NaF5 (I41/amd)

NaF5 was modelled from KF5 (I41/a) by replacing K by Na.

We optimised the atoms and lattice with plane-wave r2SCAN in VASP, keeping the symmetry. For comparison we relaxed it with PBEsol (VASP) and the machine-learned potential PET-MAD-S 1.6.

Computing times, on virtual CPUs of a shared Intel Xeon server
Method | k-points | One run
r2SCAN (VASP) | 5×5×5 | not given
PBEsol (VASP) | 5×5×5 | not given
r2SCAN+D3(BJ) (GPAW) | 5×5×5 | 4.8 min on 4 CPUs
HLE17 (VASP) | 5×5×5 | not given
PET-MAD-S 1.6 | n/a | under 1 s on 1 CPU
One run is the wall time to compute the 12-atom cell from scratch, at fixed geometry with those k-points, plus any analysis of its bands, orbitals and charges, which differs between methods.

A machine-learned potential finds that this structure, once disturbed, distorts and gains at least 61 meV per atom.

The crystal is tetragonal (I41/amd). Its primitive cell in POSCAR format:
NaF5
1.0
0 -5.5097 0
-5.5097 0 0
2.7548 -2.7548 -5.0761
F Na
10 2
Direct
0.25 0.25 0.5
0.5 0.5 0
0.6378 0.2159 0.4318
0.1122 0.5341 0.0682
0.5341 0.1122 0.9318
0.2159 0.6378 0.5682
0.9305 0.2159 0.4318
0.8195 0.5341 0.0682
0.5341 0.8195 0.9318
0.2159 0.9305 0.5682
0.75 0.75 0.5
0 0 0

Property | r2SCAN | PBEsol | PET-MAD-S 1.6
Band gap (eV) | 1.31 | 1.10 | n/a
Formation energy (eV/atom) | −0.879 | −0.849 | −0.841
Volume per atom (Å³) | 12.84 | 13.23 | 13.50
Harmonic-mean electron mass (m_e) | 0.468 | 0.465 | n/a
Harmonic-mean hole mass (m_e) | n/a | 0.76 | n/a

In r2SCAN the gap is direct; the valence edge is mainly F p; the conduction edge is mainly F p. Local-orbital optB88-vdW in the program SIESTA disagrees on the formation energy, giving −1.113 eV/atom. The hybrid HSE06 in the program VASP has no result, as it failed a test of convergence.

At 0 K, PET-MAD-S 1.6 finds it unstable, with imaginary vibration at the zone centre (down to 329i cm⁻¹).